Relaxed structures: MgIn2GeN4

In MgIn2GeN4, every Mg atom was replaced by Zn or Sn. Each began in the structure of MgIn2GeN4, and the atoms and the lattice relaxed within its symmetry.

MgIn2GeN4 (I-42m), relaxed in HISS (our DFT code):
{"group": "I-42m", "cell": {"a": 4.803, "c": 9.198}, "sites": [["Ge", "2b", 0, 0, 0.5], ["In", "4d", 0, 0.5, 0.25], ["Mg", "2a", 0, 0, 0], ["N", "8i", 0.2278, 0.2278, 0.6123]]}

MgIn2GeN4 (I-42m), relaxed in AM05 (SIESTA):
{"group": "I-42m", "cell": {"a": 4.879, "c": 9.307}, "sites": [["Ge", "2b", 0, 0, 0.5], ["In", "4d", 0, 0.5, 0.25], ["Mg", "2a", 0, 0, 0], ["N", "8i", 0.2305, 0.2305, 0.6115]]}

ZnIn2GeN4 (I-42m), relaxed in HISS (our DFT code):
{"group": "I-42m", "cell": {"a": 4.74, "c": 9.301}, "sites": [["Ge", "2b", 0, 0, 0.5], ["In", "4d", 0, 0.5, 0.25], ["N", "8i", 0.2301, 0.2301, 0.6116], ["Zn", "2a", 0, 0, 0]]}

ZnIn2GeN4 (I-42m), relaxed in AM05 (SIESTA):
{"group": "I-42m", "cell": {"a": 4.791, "c": 9.436}, "sites": [["Ge", "2b", 0, 0, 0.5], ["In", "4d", 0, 0.5, 0.25], ["N", "8i", 0.234, 0.234, 0.6106], ["Zn", "2a", 0, 0, 0]]}

SnIn2GeN4 (I-42m), unstable to distortion according to a learned potential, relaxed in PBEsol (our DFT code):
{"group": "I-42m", "cell": {"a": 5.066, "c": 9.34}, "sites": [["Ge", "2b", 0, 0, 0.5], ["In", "4d", 0, 0.5, 0.25], ["N", "8i", 0.2129, 0.2129, 0.6194], ["Sn", "2a", 0, 0, 0]]}

SnIn2GeN4 (I-42m), unstable to distortion according to a learned potential, relaxed in HSE06 (our DFT code):
{"group": "I-42m", "cell": {"a": 5.108, "c": 9.203}, "sites": [["Ge", "2b", 0, 0, 0.5], ["In", "4d", 0, 0.5, 0.25], ["N", "8i", 0.2089, 0.2089, 0.6214], ["Sn", "2a", 0, 0, 0]]}

SnIn2GeN4 (I-42m), unstable to distortion according to a learned potential, relaxed in HISS (our DFT code):
{"group": "I-42m", "cell": {"a": 5.098, "c": 9.065}, "sites": [["Ge", "2b", 0, 0, 0.5], ["In", "4d", 0, 0.5, 0.25], ["N", "8i", 0.2066, 0.2066, 0.6229], ["Sn", "2a", 0, 0, 0]]}

SnIn2GeN4 (I-42m), unstable to distortion according to a learned potential, relaxed in AM05 (SIESTA):
{"group": "I-42m", "cell": {"a": 5.143, "c": 9.326}, "sites": [["Ge", "2b", 0, 0, 0.5], ["In", "4d", 0, 0.5, 0.25], ["N", "8i", 0.2117, 0.2117, 0.6207], ["Sn", "2a", 0, 0, 0]]}
